Computed properties of CsLaNi4As4 (C2/m)

The starting structure is that of BaNi2As2 (C2/m), with Ba replaced by equal parts of Cs and La in one ordered arrangement.

The geometry is from PBEsol (VASP, 500 eV cutoff) under symmetry constraints. Values from the machine-learned potential MACE-MPA-0, r2SCAN (VASP) and rSCAN (GPAW) follow a separate relaxation.

Computing times, on virtual CPUs of a shared server
Method | k-points | One run
PBEsol (VASP) | 8×8×4 | not given
r2SCAN (VASP) | 8×8×4 | not given
rSCAN (GPAW) | 8×8×4 | 39 min on 8 CPUs
MACE-MPA-0 | n/a | under 1 s on 1 CPU
One run is the wall time to compute the 10-atom cell from scratch, at fixed geometry with those k-points, plus any analysis of its bands, orbitals and charges, which differs between methods.

The density of states is a broadened average over interpolated bands, and can be 20% or more from the value at the Fermi level itself. The properties listed below are for a state with no moment on Ni.

The crystal is monoclinic (C2/m). Its primitive cell in POSCAR format:
CsLaNi4As4
1.0
6.4127 -1.9651 0.1283
6.4127 1.9651 0.1283
-2.6053 0 7.4623
Ni As Cs La
4 4 1 1
Direct
0.2439 0.2439 0.3698
0.7486 0.7486 0.126
0.2514 0.2514 0.874
0.7561 0.7561 0.6302
0.6471 0.6471 0.3389
0.3502 0.3502 0.1857
0.6498 0.6498 0.8143
0.3529 0.3529 0.6611
0 0 0
0 0 0.5

Property | PBEsol | MACE-MPA-0 | r2SCAN | rSCAN
Formation energy (eV/atom) | −0.523 | −0.488 | n/a | n/a
Volume per atom (Å³) | 18.94 | 19.76 | 19.65 | 19.65
Bulk modulus (GPa) | n/a | 66 | n/a | n/a
Density of states at E_F (states/eV per atom) | 0.67 | n/a | 0.66 | 0.66

It has no band gap in PBEsol, and the states at the Fermi level are mainly Ni d.

At 0 K, MACE-MPA-0 finds no imaginary vibration in a supercell of 80 atoms.